Relaxed structures: Nb2AsP

The P and As atoms of Nb2AsP were arranged in different patterns on the sites that they share. All patterns used one cell of 16 atoms with 8 of these sites, and the atoms and the lattice relaxed.

Nb2AsP (Cm), relaxed in r2SCAN (VASP):
{"group": "Cm", "cell": {"a": 12.102, "b": 3.391, "c": 6.801, "beta": 106.41}, "sites": [["As", "2a", 0.0844, 0, 0.1678], ["As", "2a", 0.3298, 0, 0.5422], ["Nb", "2a", 0.0003, 0.5, 0.8721], ["Nb", "2a", 0.0011, 0.5, 0.3813], ["Nb", "2a", 0.2477, 0.5, 0.7595], ["Nb", "2a", 0.2543, 0.5, 0.2422], ["P", "2a", 0.0822, 0, 0.6687], ["P", "2a", 0.3367, 0, 0.0427]]}

Nb2AsP (Cm), relaxed in PBEsol (VASP):
{"group": "Cm", "cell": {"a": 11.937, "b": 3.373, "c": 6.77, "beta": 106.56}, "sites": [["As", "2a", 0.0838, 0, 0.1673], ["As", "2a", 0.3291, 0, 0.5417], ["Nb", "2a", 0.0005, 0.5, 0.872], ["Nb", "2a", 0.0015, 0.5, 0.3817], ["Nb", "2a", 0.2481, 0.5, 0.7602], ["Nb", "2a", 0.2547, 0.5, 0.2421], ["P", "2a", 0.082, 0, 0.6687], ["P", "2a", 0.3368, 0, 0.0428]]}

Nb2AsP (P1), relaxed in PBEsol (VASP):
16
Lattice="-6.7834 0.0001 -0.0009 -0.0001 6.7362 -0.0017 1.6949 -1.6825 -5.7191" pbc="T T T"
Nb 0.03 -0.889 -5.701
Nb 0.03 2.592 -5.694
As -1.693 0.848 -4.757
As -5.091 0.85 -4.743
P -5.077 4.222 -4.749
As -1.709 4.222 -4.734
Nb -3.411 0.819 -2.782
Nb 0.017 0.819 -2.787
Nb -3.452 4.245 -2.808
Nb 0.057 4.244 -2.817
P -5.092 2.53 -1.89
As -1.694 2.547 -1.888
P -5.091 5.904 -1.88
P -1.694 5.89 -1.897
Nb -5.116 0.829 -0.004
Nb -5.115 4.238 -0.001
